Relaxed structures from a DFT study of Sr on Si's site in SiO2 (P3221)

They can include metastable forms and reference structures, such as a clean host or a free molecule. Learned potentials proposed many of the starting structures, and made any amorphous part.

A periodic cell (O48Si23Sr, charge +1, net moment 1 μB), relaxed in HSE06:
72
Lattice="-4.9196 -8.521 0 -9.8392 0 0 0 0 -10.8317" pbc="T T T"
Si -10.76 -2.068 -10.525
O -7.285 -5.904 -10.303
O -12.091 -5.705 -10.192
O -4.631 -1.816 -10.13
O -7.06 -2.645 -9.884
O -9.72 -6.731 -9.757
O -4.77 -6.447 -9.674
O -2.145 -2.438 -9.563
O -9.485 -1.622 -9.541
Si -11.182 -6.501 -9.069
Si -6.284 -6.205 -9.126
Si -3.619 -2.225 -8.954
Si -8.287 -2.578 -8.901
O -11.922 -7.792 -8.603
O -8.975 -3.97 -8.545
O -6.669 -7.599 -8.361
O -4.047 -3.567 -8.16
O -6.2 -5.047 -8.016
Sr -13.997 -8.223 -7.867
O -3.546 -1.017 -7.891
O -10.957 -5.467 -7.814
O -7.903 -1.906 -7.394
Si -9.919 -4.387 -7.282
Si -7.543 -8.416 -7.241
Si -4.94 -4.471 -7.181
O -6.551 -1.566 -7.03
O -10.648 -3.064 -6.707
O -4.105 -5.761 -6.605
O -8.494 -7.479 -6.376
O -1.419 -0.571 -6.364
O -8.964 -4.922 -6.103
O -5.504 -3.694 -5.906
O -13.062 -8.023 -5.583
Si -1.209 -1.997 -5.577
Si -6.138 -2.255 -5.538
Si -8.527 -6.252 -5.328
Si -13.362 -6.423 -5.237
O -2.577 -2.452 -4.89
O -11.978 -5.787 -4.792
O -7.042 -6.106 -4.741
O -4.976 -1.475 -4.716
O -7.416 -2.405 -4.616
O -9.922 -1.726 -4.477
O -4.59 -6.554 -4.069
O -9.546 -6.523 -4.119
Si -3.76 -2.152 -3.843
Si -8.604 -2.048 -3.604
Si -6.096 -6.417 -3.486
Si -10.993 -6.126 -3.538
O -4.218 -3.56 -3.202
O -6.493 -7.771 -2.738
O -11.47 -7.38 -2.671
O -11.015 -4.76 -2.678
O -8.831 -3.339 -2.686
O -8.289 -0.797 -2.654
O -3.239 -1.226 -2.637
O -6.123 -5.198 -2.452
Si -5.084 -4.085 -1.944
Si -9.804 -4.209 -1.764
Si -12.414 -8.276 -1.732
Si -2.385 -0.203 -1.733
O -5.908 -2.843 -1.362
O -9.048 -5.505 -1.238
O -13.479 -7.312 -0.997
O -8.335 -7.936 -0.794
O -4.163 -4.717 -0.781
O -1.313 -0.911 -0.737
O -6.607 -0.499 -0.603
O -10.307 -3.357 -0.51
Si -8.651 -6.529 -0.087
Si -6.037 -1.903 -0.069
Si -3.672 -6.039 -0.009

A periodic cell (O48Si23Sr), relaxed in HSE06:
72
Lattice="-4.9196 -8.521 0 -9.8392 0 0 0 0 -10.8317" pbc="T T T"
Si -10.837 -1.989 -10.531
O -7.173 -6.008 -10.303
O -12.003 -5.716 -10.235
O -4.716 -1.788 -10.087
O -7.153 -2.642 -9.893
O -9.628 -6.771 -9.757
O -4.67 -6.44 -9.638
O -2.218 -2.398 -9.579
O -9.558 -1.606 -9.536
Si -11.131 -6.6 -9.139
Si -6.188 -6.239 -9.095
Si -8.383 -2.588 -8.911
Si -3.677 -2.19 -8.933
O -11.87 -7.928 -8.828
O -9.085 -3.986 -8.596
O -6.577 -7.614 -8.309
O -4.057 -3.521 -8.108
O -6.16 -5.048 -8.019
O -3.578 -0.944 -7.917
O -10.939 -5.631 -7.823
Sr -13.842 -8.209 -7.734
O -7.959 -2.011 -7.381
Si -9.947 -4.5 -7.305
Si -7.476 -8.452 -7.231
Si -4.92 -4.478 -7.131
O -6.614 -1.596 -7.061
O -10.72 -3.243 -6.658
O -4.079 -5.74 -6.566
O -1.384 -0.723 -6.438
O -8.359 -7.547 -6.268
O -8.903 -5.005 -6.191
O -5.542 -3.674 -5.896
O -13.151 -8.052 -5.571
Si -1.253 -2.109 -5.589
Si -6.184 -2.235 -5.548
Si -8.454 -6.259 -5.304
Si -13.327 -6.55 -5.219
O -2.662 -2.482 -4.934
O -11.952 -5.801 -4.79
O -6.993 -6.014 -4.704
O -5.026 -1.451 -4.717
O -7.457 -2.393 -4.623
O -10.015 -1.844 -4.448
O -9.49 -6.498 -4.105
O -4.514 -6.334 -3.984
Si -3.804 -2.138 -3.858
Si -10.971 -6.142 -3.565
Si -8.647 -2.014 -3.625
Si -6.019 -6.355 -3.469
O -4.267 -3.51 -3.156
O -6.43 -7.764 -2.809
O -11.421 -7.411 -2.69
O -10.965 -4.806 -2.652
O -8.818 -3.291 -2.664
O -3.214 -1.194 -2.693
O -8.361 -0.749 -2.685
O -6.141 -5.208 -2.347
Si -5.091 -4.081 -1.893
Si -12.433 -8.256 -1.778
Si -9.811 -4.142 -1.752
Si -2.387 -0.134 -1.804
O -5.931 -2.854 -1.31
O -8.982 -5.304 -1.07
O -8.388 -7.81 -0.98
O -13.464 -7.257 -1.041
O -4.129 -4.681 -0.74
O -1.393 -0.787 -0.692
O -10.439 -3.235 -0.597
O -6.661 -0.515 -0.649
Si -8.589 -6.486 -0.094
Si -3.615 -6.023 -0.006
Si -6.109 -1.891 -0.046

A periodic cell (O48Si23Sr, charge -1, net moment 1 μB), relaxed in HSE06:
72
Lattice="-4.9196 -8.521 0 -9.8392 0 0 0 0 -10.8317" pbc="T T T"
Si -13.468 -6.323 -10.802
Si -8.467 -6.267 -10.789
Si -6.096 -2.088 -10.801
O -9.427 -2.299 -10.597
O -11.985 -6.209 -10.189
O -4.623 -1.804 -10.205
O -7.14 -5.917 -9.957
O -9.534 -6.928 -9.78
O -2.142 -2.643 -9.822
O -4.668 -6.525 -9.611
O -7.072 -2.587 -9.636
Si -8.64 -2.521 -9.186
Si -10.96 -6.711 -9.06
Si -3.514 -2.197 -9.103
Si -6.025 -6.204 -8.825
O -11.534 -8.148 -8.467
O -9.041 -3.979 -8.546
O -3.999 -3.398 -8.166
O -9.12 -1.425 -8.214
O -3.252 -0.9 -8.198
O -6.334 -7.548 -7.993
O -10.808 -5.7 -7.836
O -6.006 -4.973 -7.795
Si -9.914 -4.478 -7.296
Si -7.361 -8.487 -7.203
Si -5.1 -3.845 -7.068
O -13.398 -6.267 -6.953
Sr -13.63 -8.511 -6.607
O -10.882 -3.366 -6.615
O -6.043 -2.613 -6.645
O -8.424 -7.596 -6.412
O -1.507 -0.799 -6.172
O -8.964 -5.027 -6.116
O -4.399 -4.263 -5.654
Si -3.685 -5.72 -5.505
Si -10.935 -2.213 -5.497
O -6.703 -0.296 -5.544
Si -8.617 -6.399 -5.356
Si -6.088 -1.701 -5.284
O -9.461 -1.953 -4.865
O -4.568 -1.636 -4.698
O -4.689 -6.683 -4.579
O -7.251 -6.122 -4.573
O -12.164 -5.732 -4.612
O -9.767 -6.848 -4.346
O -2.127 -2.548 -4.324
O -6.984 -2.57 -4.183
Si -5.998 -6.518 -3.66
Si -11.175 -6.547 -3.64
Si -8.475 -2.384 -3.628
Si -3.537 -2.19 -3.619
O -9.036 -3.758 -2.997
O -11.766 -7.862 -2.932
O -6.282 -7.923 -2.922
O -4.035 -3.516 -2.876
O -5.837 -5.383 -2.538
O -8.548 -1.234 -2.492
O -3.354 -1.035 -2.506
O -10.862 -5.582 -2.392
Si -7.287 -8.508 -1.802
Si -9.986 -4.377 -1.844
Si -4.957 -4.261 -1.808
Si -7.654 -0.097 -1.775
O -11.074 -3.279 -1.376
O -8.139 -7.329 -1.127
O -5.968 -3.246 -1.089
O -13.528 -7.572 -0.995
O -3.978 -4.954 -0.733
O -6.641 -0.751 -0.699
O -1.516 -0.731 -0.66
O -9.051 -4.938 -0.65
Si -10.965 -2.214 -0.171

A periodic cell (O48Si23Sr, charge -1, net moment 1 μB), relaxed in HSE06:
72
Lattice="-4.9196 -8.521 0 -9.8392 0 0 0 0 -10.8317" pbc="T T T"
Si -8.46 -6.315 -10.829
Si -13.387 -6.15 -10.814
Si -10.906 -2.005 -10.786
Si -6.23 -1.986 -10.785
O -11.903 -5.987 -10.235
O -7.049 -5.956 -10.124
O -4.785 -1.699 -10.144
O -9.577 -1.838 -9.893
O -7.198 -2.753 -9.755
O -2.282 -2.453 -9.842
O -9.473 -6.889 -9.744
O -4.553 -6.553 -9.582
Si -10.981 -6.829 -9.134
Si -3.668 -2.156 -9.095
O -11.559 -8.245 -8.85
Si -6.027 -6.301 -8.945
Si -8.594 -2.785 -8.923
O -9.304 -4.243 -8.773
O -6.428 -7.729 -8.288
O -4.054 -3.521 -8.342
O -3.481 -0.959 -8.036
Sr -13.608 -8.509 -7.855
O -10.94 -5.897 -7.785
O -5.98 -5.157 -7.816
O -8.534 -2.222 -7.477
Si -10.02 -4.647 -7.359
Si -2.449 -0.028 -7.247
Si -5.002 -4.047 -7.147
O -10.947 -3.519 -6.655
O -5.888 -2.811 -6.626
O -1.446 -0.94 -6.396
O -8.207 -7.577 -6.31
O -4.214 -7.072 -6.266
O -8.932 -5.078 -6.237
O -6.617 -0.351 -6.004
O -4.127 -4.527 -5.889
Si -10.965 -2.305 -5.6
Si -6.045 -1.786 -5.413
Si -8.449 -6.317 -5.347
Si -3.73 -5.997 -5.273
O -12.003 -5.948 -4.817
O -9.611 -2.002 -4.805
O -4.623 -1.565 -4.68
O -7.069 -5.916 -4.615
O -2.245 -2.604 -4.471
O -7.068 -2.29 -4.282
O -9.553 -6.733 -4.247
O -4.509 -6.245 -3.862
Si -3.578 -2.24 -3.654
Si -11.021 -6.43 -3.648
Si -8.541 -2.204 -3.644
Si -6.043 -6.346 -3.444
O -6.42 -7.835 -2.955
O -4.199 -3.561 -2.974
O -11.556 -7.757 -2.894
O -8.856 -3.587 -2.885
O -8.589 -0.968 -2.602
O -10.883 -5.254 -2.546
O -3.249 -1.191 -2.469
O -6.146 -5.297 -2.222
Si -12.558 -8.438 -1.823
Si -9.868 -4.247 -1.819
Si -5.079 -4.172 -1.764
Si -2.383 -0.013 -1.805
O -5.987 -3.011 -1.17
O -8.27 -7.441 -1.14
O -13.469 -7.322 -1.094
O -10.739 -3.092 -1.123
O -8.987 -4.986 -0.713
O -6.81 -0.673 -0.677
O -4.074 -4.78 -0.648
O -1.417 -0.591 -0.648

A periodic cell (O48Si23Sr, charge +4), relaxed in DD-RSH-CAM:
72
Lattice="-4.9196 -8.521 0 -9.8392 0 0 0 0 -10.8317" pbc="T T T"
Si -8.564 -6.28 -10.75
O -9.728 -2.149 -10.428
O -7.238 -2.83 -10.228
O -4.856 -6.772 -10.118
O -12.237 -6.033 -9.959
Si -8.719 -3.288 -9.989
O -7.266 -5.895 -9.944
O -4.926 -1.67 -9.919
O -9.737 -6.82 -9.835
O -2.381 -2.223 -9.59
Si -11.096 -6.601 -9.058
Si -6.023 -6.479 -9.099
Si -3.784 -2.019 -8.871
O -9.11 -3.89 -8.591
O -11.395 -8.143 -8.47
O -6.54 -7.824 -8.436
O -4.128 -3.336 -8.068
O -12.656 -8.49 -7.941
O -5.55 -5.507 -7.936
O -3.664 -0.797 -7.788
O -10.778 -5.729 -7.736
O -7.616 -1.205 -7.514
Si -9.92 -4.402 -7.314
Si -7.337 -8.441 -7.234
Si -4.956 -4.29 -7.126
O -10.854 -3.307 -6.656
O -6.19 -3.499 -6.477
O -8.105 -7.333 -6.317
O -1.463 -0.765 -6.317
Sr -10.406 -8.066 -6.224
O -8.84 -4.851 -6.231
O -7.252 -1.133 -6.157
O -4.022 -4.714 -5.887
Si -1.245 -2.149 -5.58
Si -6.5 -2.426 -5.393
Si -8.343 -6.056 -5.349
O -5.124 -1.78 -4.776
O -2.581 -2.464 -4.734
O -9.868 -2.004 -4.588
O -7.064 -5.749 -4.513
O -9.627 -6.522 -4.443
Si -3.683 -5.128 -4.415
O -11.996 -5.487 -4.212
O -7.427 -2.814 -4.2
O -4.604 -6.304 -3.902
Si -3.84 -2.146 -3.849
Si -8.755 -2.25 -3.501
Si -10.887 -6.357 -3.435
Si -6.118 -6.329 -3.37
O -4.144 -3.788 -3.316
O -11.397 -7.829 -3.123
O -6.617 -7.763 -2.937
O -3.59 -1.034 -2.74
O -8.422 -0.944 -2.679
O -9.219 -3.412 -2.524
O -6.117 -5.238 -2.193
O -10.517 -5.625 -2.083
Si -12.359 -8.451 -1.962
Si -7.584 -8.493 -1.9
Si -4.973 -4.208 -1.823
Si -10.12 -4.207 -1.533
O -5.516 -2.822 -1.357
O -13.151 -7.246 -1.312
O -8.369 -7.286 -1.138
O -11.358 -3.397 -0.983
O -3.942 -4.834 -0.82
O -1.826 -0.795 -0.841
O -6.62 -0.627 -0.785
O -9.077 -4.631 -0.257
Si -3.628 -6.248 -0.13
Si -6.088 -1.965 -0.124
Si -1.442 -2.095 -0.024

A periodic cell (O48Si23Sr, charge +3, net moment 1 μB), relaxed in DD-RSH-CAM:
72
Lattice="-4.9196 -8.521 0 -9.8392 0 0 0 0 -10.8317" pbc="T T T"
Si -8.457 -6.228 -10.804
Si -1.405 -2.134 -10.816
O -9.692 -2.163 -10.39
O -7.178 -2.833 -10.221
O -12.181 -5.874 -10.066
O -4.799 -6.735 -10.027
O -7.187 -5.852 -9.953
Si -8.655 -3.285 -9.984
O -4.856 -1.696 -9.985
O -9.672 -6.723 -9.933
O -2.36 -2.334 -9.572
Si -11.037 -6.472 -9.183
Si -6.007 -6.472 -9.039
Si -3.779 -2.093 -8.885
O -11.401 -8.019 -8.739
O -9.01 -3.907 -8.586
O -6.6 -7.817 -8.429
O -4.201 -3.389 -8.091
O -13.593 -8.126 -7.81
O -10.774 -5.635 -7.834
O -5.578 -5.538 -7.834
O -3.674 -0.868 -7.837
O -8.943 -0.739 -7.775
Si -9.878 -4.372 -7.324
Si -7.414 -8.471 -7.243
Si -4.934 -4.322 -7.041
O -10.793 -3.242 -6.704
Sr -10.732 -8.058 -6.35
O -8.258 -7.391 -6.388
O -1.532 -0.742 -6.279
O -8.886 -4.895 -6.198
O -6.068 -3.621 -6.207
O -7.124 -1.225 -6
O -3.834 -4.768 -5.936
Si -10.994 -2.119 -5.579
Si -8.418 -6.155 -5.372
Si -6.418 -2.377 -5.276
O -9.709 -1.963 -4.684
O -4.967 -1.801 -4.689
O -7.108 -5.935 -4.552
O -2.407 -2.511 -4.636
O -9.659 -6.614 -4.432
Si -3.626 -5.138 -4.426
O -11.96 -5.518 -4.154
O -4.593 -6.301 -3.967
O -7.273 -2.88 -4.019
Si -3.707 -2.161 -3.813
Si -8.66 -2.266 -3.535
Si -10.868 -6.411 -3.394
Si -6.095 -6.376 -3.418
O -4.077 -3.822 -3.314
O -11.421 -7.851 -3.053
O -6.464 -7.82 -2.889
O -3.447 -1.082 -2.666
O -9.283 -3.424 -2.625
O -8.446 -0.984 -2.619
O -6.126 -5.242 -2.281
O -10.457 -5.663 -2.052
Si -12.39 -8.476 -1.923
Si -7.464 -8.514 -1.861
Si -4.991 -4.21 -1.89
Si -10.083 -4.213 -1.563
O -5.532 -2.829 -1.406
O -13.191 -7.276 -1.26
O -8.24 -7.264 -1.159
O -11.31 -3.415 -0.968
O -3.998 -4.84 -0.852
O -6.614 -0.631 -0.762
O -1.76 -0.791 -0.741
O -8.981 -4.59 -0.311
Si -6.051 -1.974 -0.151
Si -3.63 -6.214 -0.124

A periodic cell (O48Si23Sr, charge +1, net moment 1 μB), relaxed in DD-RSH-CAM:
72
Lattice="-4.9196 -8.521 0 -9.8392 0 0 0 0 -10.8317" pbc="T T T"
Si -10.79 -2.103 -10.558
O -7.339 -5.93 -10.195
O -12.166 -5.724 -10.189
O -4.694 -1.828 -10.043
O -9.79 -6.693 -9.865
O -7.139 -2.589 -9.9
O -4.814 -6.493 -9.743
O -2.194 -2.467 -9.646
O -9.557 -1.651 -9.538
Si -11.199 -6.473 -9.117
Si -6.264 -6.205 -9.105
Si -3.606 -2.21 -8.953
Si -8.334 -2.546 -8.9
O -11.895 -7.754 -8.617
O -8.955 -3.926 -8.478
O -6.605 -7.54 -8.26
O -6.086 -5.018 -8.07
O -4.007 -3.493 -8.083
O -3.43 -0.98 -7.961
Sr -13.96 -8.173 -7.905
O -10.942 -5.425 -7.904
O -7.921 -1.813 -7.446
Si -9.914 -4.413 -7.279
Si -7.457 -8.443 -7.22
Si -4.902 -4.435 -7.176
O -6.584 -1.659 -7.045
O -4.072 -5.697 -6.58
O -10.631 -3.153 -6.598
O -1.347 -0.648 -6.401
O -8.405 -7.589 -6.298
O -8.977 -5.066 -6.175
O -5.536 -3.711 -5.921
O -13.087 -7.955 -5.585
Si -1.195 -2.026 -5.552
Si -6.181 -2.299 -5.547
Si -8.568 -6.335 -5.327
Si -13.41 -6.37 -5.209
O -2.592 -2.367 -4.885
O -12.067 -5.767 -4.68
O -7.467 -2.425 -4.659
O -5.029 -1.542 -4.718
O -7.156 -6.115 -4.647
O -9.934 -1.764 -4.439
O -9.654 -6.586 -4.2
O -4.691 -6.552 -4.133
Si -3.773 -2.098 -3.847
Si -8.597 -2.04 -3.608
Si -6.139 -6.389 -3.47
Si -11.011 -6.12 -3.519
O -4.173 -3.476 -3.142
O -6.476 -7.704 -2.655
O -10.892 -4.761 -2.696
O -3.27 -1.102 -2.706
O -8.207 -0.773 -2.736
O -11.475 -7.319 -2.6
O -8.798 -3.267 -2.627
O -6.099 -5.125 -2.525
Si -5.049 -4.086 -1.95
Si -9.736 -4.197 -1.754
Si -12.379 -8.302 -1.742
Si -2.391 -0.18 -1.738
O -5.844 -2.907 -1.264
O -8.954 -5.464 -1.234
O -13.445 -7.408 -0.958
O -4.156 -4.835 -0.868
O -8.285 -7.905 -0.77
O -1.365 -0.991 -0.793
O -6.573 -0.562 -0.667
O -10.286 -3.378 -0.51
Si -8.643 -6.511 -0.091
Si -3.697 -6.107 -0.041
Si -6.047 -1.925 -0.039

A periodic cell (O48Si23Sr), relaxed in DD-RSH-CAM:
72
Lattice="-4.9196 -8.521 0 -9.8392 0 0 0 0 -10.8317" pbc="T T T"
Si -10.865 -2.04 -10.569
O -7.241 -6.024 -10.195
O -12.09 -5.731 -10.226
O -4.781 -1.786 -9.991
O -9.709 -6.715 -9.859
O -7.228 -2.584 -9.908
O -4.725 -6.495 -9.705
O -2.274 -2.427 -9.67
O -9.63 -1.641 -9.541
Si -11.158 -6.557 -9.174
Si -6.181 -6.244 -9.076
Si -8.425 -2.553 -8.907
Si -3.665 -2.174 -8.934
O -11.853 -7.877 -8.815
O -9.066 -3.94 -8.527
O -6.527 -7.567 -8.218
O -6.053 -5.031 -8.068
O -4.026 -3.453 -8.048
O -3.467 -0.919 -7.978
O -10.937 -5.568 -7.902
Sr -13.818 -8.152 -7.743
O -7.981 -1.899 -7.432
Si -9.936 -4.516 -7.295
Si -7.398 -8.485 -7.212
Si -4.888 -4.441 -7.131
O -6.641 -1.664 -7.07
O -4.05 -5.666 -6.541
O -10.672 -3.319 -6.537
O -1.327 -0.805 -6.477
O -8.905 -5.156 -6.271
O -8.267 -7.657 -6.196
O -5.584 -3.691 -5.921
O -13.186 -7.98 -5.592
Si -6.221 -2.276 -5.56
Si -11.061 -2.13 -5.557
Si -8.487 -6.346 -5.314
Si -13.369 -6.504 -5.208
O -2.644 -2.415 -4.91
O -12.029 -5.79 -4.691
O -7.496 -2.416 -4.66
O -5.057 -1.527 -4.73
O -7.102 -6.024 -4.627
O -10.005 -1.842 -4.416
O -9.587 -6.569 -4.199
O -4.608 -6.322 -4.037
Si -3.807 -2.099 -3.862
Si -10.984 -6.14 -3.554
Si -8.629 -2 -3.629
Si -6.07 -6.326 -3.458
O -4.226 -3.44 -3.102
O -3.257 -1.085 -2.754
O -6.43 -7.704 -2.736
O -10.839 -4.8 -2.692
O -8.259 -0.733 -2.749
O -11.42 -7.344 -2.615
O -8.792 -3.214 -2.615
O -6.135 -5.132 -2.411
Si -5.066 -4.077 -1.9
Si -12.39 -8.278 -1.777
Si -9.744 -4.136 -1.751
Si -2.396 -0.124 -1.808
O -5.859 -2.901 -1.209
O -8.904 -5.293 -1.098
O -13.437 -7.352 -1.005
O -8.33 -7.797 -0.929
O -4.138 -4.794 -0.818
O -1.426 -0.887 -0.768
O -6.62 -0.562 -0.691
O -10.406 -3.29 -0.582
Si -8.59 -6.466 -0.099
Si -3.652 -6.091 -0.034
Si -6.116 -1.903 -0.011

A periodic cell (O48Si23Sr, charge -1, net moment 1 μB), relaxed in DD-RSH-CAM:
72
Lattice="-4.9196 -8.521 0 -9.8392 0 0 0 0 -10.8317" pbc="T T T"
Si -13.49 -6.359 -10.814
Si -8.466 -6.282 -10.782
Si -6.091 -2.104 -10.805
O -9.495 -2.346 -10.555
O -12.056 -6.186 -10.151
O -4.674 -1.779 -10.143
O -7.202 -5.943 -9.88
O -2.213 -2.606 -9.859
O -9.6 -6.877 -9.835
O -4.734 -6.528 -9.678
O -7.115 -2.585 -9.702
Si -8.645 -2.504 -9.197
Si -10.984 -6.649 -9.085
Si -3.529 -2.131 -9.095
Si -6.024 -6.186 -8.825
O -11.512 -8.087 -8.488
O -9.013 -3.923 -8.504
O -9.044 -1.369 -8.262
O -3.186 -0.824 -8.257
O -3.981 -3.276 -8.102
O -6.317 -7.481 -7.935
O -10.791 -5.635 -7.896
O -5.908 -4.937 -7.853
Si -9.876 -4.48 -7.299
Si -7.309 -8.48 -7.208
Si -5.072 -3.819 -7.065
O -13.369 -6.311 -6.911
O -10.8 -3.395 -6.562
O -6.045 -2.654 -6.595
Sr -8.702 -0.011 -6.581
O -8.355 -7.662 -6.351
O -8.938 -5.122 -6.184
O -1.471 -0.856 -6.246
O -4.371 -4.287 -5.691
Si -3.709 -5.741 -5.497
Si -10.932 -2.225 -5.498
O -6.77 -0.39 -5.468
Si -8.639 -6.447 -5.361
Si -6.134 -1.767 -5.239
O -9.504 -1.945 -4.816
O -4.783 -6.645 -4.629
O -12.242 -5.771 -4.553
O -4.641 -1.691 -4.64
O -7.341 -6.153 -4.502
O -9.85 -6.853 -4.437
O -2.175 -2.509 -4.382
O -7.041 -2.632 -4.18
Si -6.033 -6.467 -3.663
Si -11.194 -6.549 -3.646
Si -8.497 -2.366 -3.615
Si -3.541 -2.161 -3.622
O -9.062 -3.696 -2.951
O -11.749 -7.829 -2.887
O -6.26 -7.827 -2.858
O -3.979 -3.45 -2.813
O -5.812 -5.29 -2.624
O -3.3 -0.967 -2.587
O -10.793 -5.576 -2.454
O -8.514 -1.204 -2.518
Si -7.253 -8.5 -1.806
Si -9.967 -4.392 -1.838
Si -4.915 -4.255 -1.827
Si -7.621 -0.11 -1.777
O -11.073 -3.361 -1.321
O -8.084 -7.373 -1.052
O -5.878 -3.276 -1.035
O -13.47 -7.631 -0.946
O -3.982 -5.05 -0.813
O -6.61 -0.814 -0.759
O -9.015 -4.983 -0.692
O -1.501 -0.807 -0.738
Si -10.998 -2.257 -0.176

A periodic cell (O48Si23Sr, charge -1, net moment 1 μB), relaxed in DD-RSH-CAM:
72
Lattice="-4.9196 -8.521 0 -9.8392 0 0 0 0 -10.8317" pbc="T T T"
Si -8.46 -6.356 -10.822
Si -3.578 -6.157 -10.828
Si -10.95 -2.05 -10.779
Si -6.269 -1.976 -10.792
O -11.964 -5.909 -10.25
O -7.096 -6.005 -10.06
O -4.918 -1.673 -10.016
O -7.317 -2.742 -9.874
O -2.409 -2.378 -9.933
O -9.555 -6.832 -9.802
O -9.694 -1.871 -9.816
O -4.588 -6.574 -9.628
Si -11.043 -6.762 -9.193
Si -3.713 -2.08 -9.083
O -11.668 -8.141 -8.954
Si -6.017 -6.295 -8.943
Si -8.627 -2.777 -8.941
O -9.292 -4.229 -8.751
O -4.021 -3.407 -8.265
O -6.394 -7.668 -8.202
O -3.438 -0.867 -8.09
Sr -13.625 -8.507 -7.855
O -5.887 -5.124 -7.879
O -10.959 -5.866 -7.842
O -8.46 -2.204 -7.528
Si -9.993 -4.694 -7.375
Si -2.396 -0.039 -7.235
Si -4.958 -4.042 -7.145
O -10.833 -3.578 -6.591
O -5.87 -2.885 -6.549
O -1.407 -1.034 -6.498
O -8.904 -5.232 -6.333
O -8.114 -7.685 -6.198
O -4.13 -7.153 -6.189
O -6.587 -0.43 -5.969
O -4.092 -4.599 -5.941
Si -10.951 -2.331 -5.614
Si -6.063 -1.865 -5.364
Si -8.451 -6.384 -5.348
Si -3.727 -6.021 -5.253
O -9.658 -1.999 -4.761
O -12.037 -5.943 -4.747
O -7.132 -5.919 -4.58
O -2.288 -2.578 -4.558
O -4.68 -1.635 -4.611
O -9.595 -6.741 -4.3
O -7.136 -2.326 -4.297
O -4.573 -6.179 -3.893
Si -3.553 -2.234 -3.66
Si -11.013 -6.416 -3.639
Si -8.57 -2.165 -3.63
Si -6.075 -6.272 -3.437
O -6.415 -7.723 -2.877
O -4.11 -3.534 -2.922
O -11.53 -7.705 -2.848
O -8.891 -3.48 -2.803
O -8.55 -0.895 -2.662
O -10.802 -5.238 -2.581
O -3.169 -1.148 -2.553
O -6.149 -5.174 -2.284
Si -12.539 -8.416 -1.833
Si -9.834 -4.263 -1.789
Si -5.048 -4.134 -1.773
Si -2.334 -0.019 -1.805
O -13.433 -7.326 -1.086
O -5.881 -2.961 -1.145
O -8.216 -7.541 -1.035
O -10.725 -3.218 -0.997
O -8.909 -5.066 -0.792
O -4.128 -4.827 -0.67
O -6.825 -0.699 -0.723
O -1.348 -0.688 -0.745
